Crystal record: Na2Li2InVO6 (Cm)

This crystal was modelled from Li4InVO6 (Cm; itself made from Li2GeO3 by substitution) by replacing 50% of the Li by Na in an ordered pattern.

VASP relaxed the cell in PBEsol, with PBE PAW potentials (Li_sv, O, Na_pv, V_sv, In_d), a 520 eV cutoff, Gaussian smearing of 0.02 eV. That geometry also served for G0W0@PBEsol (VASP). A copy was also relaxed with local-orbital PBE+U (SIESTA; U = 2.5 eV on V 3d).

Computing times, on virtual CPUs of a shared server
Method | k-points | One run
PBEsol (VASP) | 5×5×5 | not given
PBE+U (SIESTA) | 5×5×5 | 94 s on 4 CPUs
SCAN (GPAW) | 5×5×5 | not given
HSEsol (VASP) | 3×3×3 | not given
G0W0@PBEsol (VASP) | 2×2×2 | not given
One run is the wall time to compute the 12-atom cell from scratch, at fixed geometry with those k-points, plus any analysis of its bands, orbitals and charges, which differs between methods.

The G0W0@PBEsol gap is rough, as its k-mesh is coarse.

The crystal is monoclinic, Cm (No. 8), with a = 6.130 Å, b = 10.625 Å, c = 5.297 Å, β = 92.2°. Its sites are Li 4b (0.121, 0.3031, 0.548); Na 4b (0.344, 0.1659, 0.009); O 2a (0.925, 0, 0.364), 4b (0.183, 0.3367, 0.881), 2a (0.146, 0, 0.837), 4b (0.316, 0.1358, 0.439); V 2a (0.181, 0, 0.512); In 2a (0.819, 0, 0.969). Na has 4 O at 2.16 to 2.32 Å; Li has 3 O at 1.83 to 2.23 Å; V has 4 O at 1.72 to 1.74 Å.

Property | Method and value
Band gap (eV) | PBEsol gives 2.54, G0W0@PBEsol gives 4.95, PBE+U gives 2.57
Formation energy (eV/atom) | PBEsol gives −1.954
Volume per atom (Å³) | PBEsol gives 14.36, PBE+U gives 15.11

In PBEsol the gap is indirect; the valence edge is mainly O p; the conduction edge is mainly V d.

At 0 K, the machine-learned potential PET-OMAD-S+D3(BJ) finds no imaginary vibration in a supercell of 24 atoms.